Relaxed structures: RbLuF4

In RbLuF4, one Rb atom in 4 was replaced by K, Sr or Ba. All runs used one cell of 24 atoms, in which the atoms and the lattice relaxed.

K substituting for Rb in RbLuF4 (R-3m), 1 in 4, relaxed in PBEsol (VASP):
{"group": "R-3m", "cell": {"a": 7.775, "c": 21.47}, "sites": [["F", "6c", 0, 0, 0.1505], ["F", "6c", 0, 0, 0.4033], ["F", "18h", 0.001, 0.5005, 0.1459], ["F", "18h", 0.012, 0.506, 0.5969], ["K", "3a", 0, 0, 0], ["Lu", "3b", 0, 0, 0.5], ["Lu", "9d", 0, 0.5, 0.5], ["Rb", "9e", 0, 0.5, 0]]}

Sr substituting for Rb in RbLuF4 (R-3m), 1 in 4, spin-polarized, relaxed in PBEsol (VASP):
{"group": "R3m", "cell": {"a": 7.848, "c": 21.055}, "sites": [["F", "3a", 0, 0, 0.1685], ["F", "3a", 0, 0, 0.4033], ["F", "3a", 0, 0, 0.5995], ["F", "3a", 0, 0, 0.8663], ["F", "9b", 0.0153, 0.5076, 0.6015], ["F", "9b", 0.1719, 0.3439, 0.1847], ["F", "9b", 0.1729, 0.3458, 0.4794], ["F", "9b", 0.1998, 0.3996, 0.7358], ["Lu", "3a", 0, 0, 0.5013], ["Lu", "9b", 0.0009, 0.5005, 0.5006], ["Rb", "9b", 0.1693, 0.3385, 0.3383], ["Sr", "3a", 0, 0, 0.9913]]}

Ba substituting for Rb in RbLuF4 (R-3m), 1 in 4, spin-polarized, relaxed in PBEsol (VASP):
{"group": "R3m", "cell": {"a": 7.855, "c": 21.854}, "sites": [["Ba", "3a", 0, 0, 0.9911], ["F", "3a", 0, 0, 0.1679], ["F", "3a", 0, 0, 0.4059], ["F", "3a", 0, 0, 0.5958], ["F", "3a", 0, 0, 0.868], ["F", "9b", 0.1707, 0.3415, 0.9305], ["F", "9b", 0.1743, 0.3487, 0.1796], ["F", "9b", 0.1818, 0.3635, 0.4759], ["F", "9b", 0.1916, 0.3832, 0.7394], ["Lu", "3a", 0, 0, 0.5004], ["Lu", "9b", 0.167, 0.3341, 0.8344], ["Rb", "9b", 0.1684, 0.3369, 0.3385]]}
